Tetragonal Cu4TeSe5 from first principles

This crystal was built from Ag4TeSe5 (I4/m) by replacing Ag by Cu.

r2SCAN: meta-GGA DFT (VASP), gave the structure
PBEsol: plane-wave DFT (VASP), relaxed for itself
MACE-MPA-0: machine-learned potential, relaxed for itself

Computing times, on virtual CPUs of a shared Intel Xeon server
Method | k-points | One run
r2SCAN (VASP) | 7×7×7 | not given
PBEsol (VASP) | 7×7×7 | not given
r2SCAN+D3(BJ) (GPAW) | 7×7×7 | 5.8 min on 6 CPUs
HSE06 (VASP) | 6×6×6 | not given
MACE-MPA-0 | n/a | under 1 s on 1 CPU
One run is the wall time to compute the 10-atom cell from scratch, at fixed geometry with those k-points, plus any analysis of its bands, orbitals and charges, which differs between methods. HSE06 (VASP) takes its exact exchange from every second k-point along each axis.

A machine-learned potential finds that this structure, once disturbed, distorts and gains at least 32 meV per atom. Optical values are for the mean permittivity over polarisations, from direct transitions, broadened by 0.1 eV or more, and lack excitons, local fields and phonons. They have a k-mesh of their own (10×10×10), which can leave them a few per cent off. Free electrons have Gaussian fillings of 0.2 eV here, and an assumed damping of 0.1 eV. In tests on known metals, the reflectance of orange or red light was typically 5 points off, but up to 30 in coloured ones such as copper and gold. In tests on known crystals, the index and extinction at 193 nm were typically 0.1 off, and at times 0.6.

The crystal is tetragonal (I4/m). Its primitive cell in extended XYZ format, in Å:
10
Lattice="-4.1458 4.1458 2.7092 4.1458 -4.1458 2.7092 4.1458 4.1458 -2.7092" pbc="T T T"
Se 0 0 2.709
Se 5.66 0.893 0
Se -1.515 3.253 2.709
Se 0.893 2.631 0
Se 3.253 1.515 2.709
Cu 3.237 1.658 0
Cu 0.909 2.488 2.709
Cu 1.658 5.055 0
Cu 2.488 -0.909 2.709
Te 0 0 0

At 0 K, MACE-MPA-0 finds it unstable, with imaginary vibration in a supercell of 80 atoms (down to 58i cm⁻¹).

Property | r2SCAN | PBEsol | MACE-MPA-0
Formation energy (eV/atom) | −0.034 | −0.025 | −0.018
Volume per atom (Å³) | 18.63 | 18.02 | 18.98
Reflectance at 589 nm (%) | 60.6 | 65.6 | n/a
Refractive index at 589 nm | 2.59 | 2.50 | n/a
Extinction coefficient at 193 nm | 1.62 | 1.75 | n/a
Bulk modulus (GPa) | n/a | n/a | 76

It has no band gap in r2SCAN, and the states at the Fermi level are mainly Cu d and Se p. It has none in HSE06 either.